Monoclinic Na2Ti3VO9 from first principles

The starting structure is that of K2Ti4O9 (C2/m), with the Ti on one of its sites replaced by V, and K replaced by Na.

VASP relaxed the atoms and the lattice in PBE+U, with PBE PAW potentials (O, Na_pv, Ti_pv, V_pv), a 520 eV cutoff, Gaussian smearing of 0.05 eV, U = 3.25 eV on V d and 6×6×2 k-points along the computed cell's own vectors. r2SCAN was run once at that geometry, with no U, from the same starting spins. The spins are collinear and spin–orbit coupling is left out, so no moment has an orbital part. An atom's moment is the part within a sphere round it, so the atoms' moments needn't add up to the cell's. In a test, such moments on V to Ni lay typically 0.2 to 0.4 μB from measured ordered moments. In a test, a search of spin orders like the one below ended with antiparallel spins for three in four known antiferromagnets, and with parallel ones for seven in eight ferromagnets.

Computing times, on virtual CPUs of a shared server
Method | k-points | Work | Runs | Total CPU time
PBE+U (VASP) | 6×6×2 | 1 cell of 30 atoms, relaxed | 3 | 5.1 h
r2SCAN (VASP) | 6×6×2 | 1 cell of 30 atoms, fixed geometry | 1 | 2.8 h
A total includes any relaxation, mostly from another method's geometry, and further runs for band edges, spin states, other properties or references, whose cells and meshes can differ.

A machine-learned potential finds that the relaxed structure, once disturbed, distorts and gains about 17 meV per atom or more. The PBE+U formation energy is against the pure elements, each relaxed by the same method but with no U on V. It includes the fitted corrections of Wang et al. (2021) that the Materials Project uses: −0.687 eV for each O and −1.700 eV for each V. In a test on known compounds, such values lay typically 0.05 eV per atom from measured enthalpies, and over 0.18 in one case of ten. It doesn't show whether the crystal is stable against other compounds.

The crystal is monoclinic (C2/m). Its 30-atom cell in JSON:
{"lattice_angstrom": [[0.0, -3.7632, 0.0], [-8.6182, 1.8816, 0.0508], [3.3157, 0.0, -11.665]], "species": ["O", "O", "O", "O", "O", "O", "O", "O", "O", "O", "O", "O", "O", "O", "O", "O", "O", "O", "Na", "Na", "Na", "Na", "Ti", "Ti", "Ti", "Ti", "Ti", "Ti", "V", "V"], "fractional": [[0.7716, 0.5431, 0.7003], [0.2284, 0.4569, 0.2997], [0.3142, 0.6285, 0.8601], [0.6858, 0.3715, 0.1399], [0.356, 0.712, 0.6408], [0.644, 0.288, 0.3592], [0.7288, 0.4576, 0.9213], [0.2712, 0.5424, 0.0787], [0.9309, 0.8619, 0.8169], [0.0691, 0.1381, 0.1831], [0.9832, 0.9664, 0.6172], [0.0168, 0.0336, 0.3828], [0.1111, 0.2221, 0.9605], [0.8889, 0.7779, 0.0395], [0.1565, 0.313, 0.7426], [0.8435, 0.687, 0.2574], [0.1745, 0.3491, 0.5285], [0.8255, 0.6509, 0.4715], [0.588, 0.176, 0.6046], [0.412, 0.824, 0.3954], [0.5205, 0.041, 0.8537], [0.4795, 0.959, 0.1463], [0.2474, 0.4949, 0.6636], [0.7526, 0.5051, 0.3364], [0.8471, 0.6943, 0.8758], [0.1529, 0.3057, 0.1242], [0.1992, 0.3985, 0.8953], [0.8008, 0.6015, 0.1047], [0.8897, 0.7794, 0.635], [0.1103, 0.2206, 0.365]]}

Spin moments in μB, in the same order of atoms:
PBE+U: 0.00 0.00 0.00 0.00 0.01 0.01 0.00 0.00 0.00 0.00 −0.09 −0.09 0.00 0.00 0.00 0.00 −0.01 −0.01 0.00 0.00 0.00 0.00 0.03 0.03 0.01 0.01 0.00 0.00 1.02 1.02
r2SCAN: 0.00 0.00 0.00 0.00 0.02 0.02 0.00 0.00 0.00 0.00 −0.11 −0.11 0.00 0.00 0.00 0.00 0.00 0.00 0.00 0.00 0.00 0.00 0.04 0.04 0.01 0.01 0.00 0.00 0.98 0.98

Net spin moment of the 30-atom cell: PBE+U gives 2.00 μB, r2SCAN gives 2.01 μB
Formation energy: PBE+U gives −3.021 eV/atom
Volume: PBE+U gives 12.59 Å³ per atom

In PBE+U the state given has parallel spins, and a gap at the computed k-points. Its spins started with sizes of 0.6 μB on Ti and 3 μB on V. The crystal was first relaxed from a start with parallel spins, and one other pattern of signs was then tried at that geometry. The first state is the one given. The other had antiparallel spins that cancel, and lay within 1 meV per atom of V of it, above or below. So small a difference leaves the true order open. The relaxation kept the symmetry of the atoms and their starting spins. Any distortions of under 0.02 Å were then averaged out.